Magnetic moments of Fe3Ta4O13 (Cm)

The starting structure is that of Pb3Nb4O13 (R3m), with Pb replaced by Fe, and Nb replaced by Ta.

Method
VASP relaxed the atoms and the lattice in PBE+U, with PBE PAW potentials (O, Fe_pv, Ta_pv), a 520 eV cutoff, Gaussian smearing of 0.05 eV, U = 5.3 eV on Fe d and 4×4×4 k-points along the computed cell's own vectors. r2SCAN was run once at that geometry, with no U, from the same starting spins. The spins are collinear and spin–orbit coupling is left out, so no moment has an orbital part. An atom's moment is the part within a sphere round it, so the atoms' moments needn't add up to the cell's. In a test, such moments on V to Ni lay typically 0.2 to 0.4 μB from measured ordered moments. In a test, a search of spin orders like the one below ended with antiparallel spins for three in four known antiferromagnets, and with parallel ones for seven in eight ferromagnets.

Computing times, on virtual CPUs of a shared Intel Xeon server
Method | k-points | Work | Runs | Total CPU time
PBE+U (VASP) | 4×4×4 | 1 cell of 20 atoms, relaxed | 12 | 16 h
r2SCAN (VASP) | 4×4×4 | 1 cell of 20 atoms, fixed geometry | 1 | 3.1 h
A total includes any relaxation, mostly from another method's geometry, and further runs for band edges, spin states, other properties or references, whose cells and meshes can differ.

The PBE+U formation energy is against the pure elements, each relaxed by the same method but with no U on Fe. It includes the fitted corrections of Wang et al. (2021) that the Materials Project uses: −0.687 eV for each O and −2.256 eV for each Fe. In a test on known compounds, such values lay typically 0.05 eV per atom from measured enthalpies, and over 0.18 in one case of ten. It doesn't show whether the crystal is stable against other compounds.

Structure
The crystal is monoclinic (Cm). Its 20-atom cell in fractional coordinates:
a, b, c = 7.575, 7.575, 7.508 Å; α, β, γ = 59.36°, 59.36°, 58.75°
O 0.182 0.5892 0.572
O 0.568 0.2018 0.1959
O 0.5892 0.182 0.572
O 0.2018 0.568 0.1959
O 0.2039 0.2039 0.5611
O 0.5786 0.5786 0.1811
O 0.8196 0.4469 0.4308
O 0.4497 0.8288 0.8204
O 0.4469 0.8196 0.4308
O 0.8288 0.4497 0.8204
O 0.8238 0.8238 0.4398
O 0.4502 0.4502 0.8075
O 0.8565 0.8565 0.8733
Fe 0.5473 0.9169 0.9575
Fe 0.9169 0.5473 0.9575
Fe 0.9236 0.9236 0.5647
Ta 0.4956 0.4956 0.506
Ta 0.9967 0.4979 0.4932
Ta 0.4979 0.9967 0.4932
Ta 0.498 0.498 0.0017

Spin moments in μB, in the same order of atoms:
PBE+U: −0.01 0.00 −0.01 0.00 0.00 0.04 0.00 0.03 0.00 0.03 −0.02 0.00 0.06 3.69 3.69 −3.70 0.00 0.00 0.00 0.00
r2SCAN: −0.01 0.00 −0.01 0.00 0.00 0.08 0.00 0.06 0.00 0.06 −0.06 0.00 0.10 3.56 3.56 −3.56 0.01 0.00 0.00 0.00

Results
Property | Method and value
Net spin moment of the 20-atom cell | PBE+U gives 4.00 μB, r2SCAN gives 4.00 μB
Formation energy | PBE+U gives −2.681 eV/atom
Volume | PBE+U gives 14.94 Å³ per atom

In PBE+U the state given has antiparallel spins that don't cancel, and a gap at the computed k-points. Its spins started with sizes of 5 μB on Fe. The crystal was first relaxed from a start with parallel spins, and one other pattern of signs was then tried at that geometry. That lay 17 meV per atom of Fe below the first state, so it was relaxed in its turn and is the one given. The first had parallel spins, with a net moment of 12.00 μB for this cell. An order that wasn't tried may lie lower. The relaxation kept the symmetry of the atoms and their starting spins. Any distortions of under 0.02 Å were then averaged out. The crystal started in the space group R3m and ended in Cm. That change may belong to this one state at 0 K, and need not be seen in a sample.